Relaxed structures: Be17Ta2

One point defect at a time was put into Be17Ta2: Ta vacancy; B interstitial. The perfect cell has 38 atoms. Its lattice was held, and the atoms relaxed.

A neutral Ta vacancy in Be17Ta2 (R-3m), 38-atom cell, relaxed in r2SCAN:
{"group": "R3m", "cell": {"a": 7.347, "c": 21.374}, "sites": [["Be", "3a", 0, 0, 0.0534], ["Be", "3a", 0, 0, 0.4508], ["Be", "3a", 0, 0, 0.5497], ["Be", "3a", 0, 0, 0.9509], ["Be", "9b", 0.0103, 0.5051, 0.4206], ["Be", "9b", 0.168, 0.336, 0.5821], ["Be", "9b", 0.1696, 0.3392, 0.2581], ["Be", "9b", 0.1697, 0.3393, 0.4117], ["Be", "9b", 0.1704, 0.3409, 0.9117], ["Be", "9b", 0.1732, 0.3464, 0.0813], ["Be", "18c", 0.0329, 0.3614, 0.1661], ["Be", "18c", 0.0419, 0.3741, 0.6669], ["Ta", "3a", 0, 0, 0.3321], ["Ta", "3a", 0, 0, 0.6689], ["Ta", "3a", 0, 0, 0.8297]]}

A neutral Ta vacancy in Be17Ta2 (R-3m), 38-atom cell, relaxed in PBEsol:
{"group": "R3m", "cell": {"a": 7.321, "c": 21.298}, "sites": [["Be", "3a", 0, 0, 0.0491], ["Be", "3a", 0, 0, 0.4503], ["Be", "3a", 0, 0, 0.5493], ["Be", "3a", 0, 0, 0.9462], ["Be", "9b", 0.0029, 0.5015, 0.7512], ["Be", "9b", 0.006, 0.503, 0.0753], ["Be", "9b", 0.0062, 0.5031, 0.9217], ["Be", "9b", 0.0079, 0.5039, 0.4217], ["Be", "9b", 0.0131, 0.5066, 0.2521], ["Be", "9b", 0.1719, 0.3437, 0.9127], ["Be", "18c", 0.0012, 0.2929, 0.9998], ["Be", "18c", 0.0052, 0.3064, 0.5006], ["Ta", "3a", 0, 0, 0.1703], ["Ta", "3a", 0, 0, 0.3311], ["Ta", "3a", 0, 0, 0.6678]]}

A neutral B interstitial in Be17Ta2 (R-3m), 38-atom cell, relaxed in r2SCAN:
{"group": "R-3m", "cell": {"a": 7.347, "c": 21.374}, "sites": [["B", "3a", 0, 0, 0], ["Be", "6c", 0, 0, 0.2059], ["Be", "6c", 0, 0, 0.3016], ["Be", "9d", 0, 0.5, 0.5], ["Be", "9e", 0, 0.5, 0], ["Be", "18h", 0.0082, 0.5041, 0.1712], ["Be", "18h", 0.0085, 0.5042, 0.6733], ["Be", "36i", 0.0013, 0.2954, 0.2493], ["Ta", "6c", 0, 0, 0.0946], ["Ta", "6c", 0, 0, 0.4214]]}

A neutral B interstitial in Be17Ta2 (R-3m), 38-atom cell, relaxed in PBEsol:
{"group": "R-3m", "cell": {"a": 7.321, "c": 21.298}, "sites": [["B", "3a", 0, 0, 0], ["Be", "6c", 0, 0, 0.2061], ["Be", "6c", 0, 0, 0.3016], ["Be", "9d", 0, 0.5, 0.5], ["Be", "9e", 0, 0.5, 0], ["Be", "18h", 0.0083, 0.5041, 0.1713], ["Be", "18h", 0.0088, 0.5044, 0.6735], ["Be", "36i", 0.0012, 0.2956, 0.2493], ["Ta", "6c", 0, 0, 0.0949], ["Ta", "6c", 0, 0, 0.4214]]}
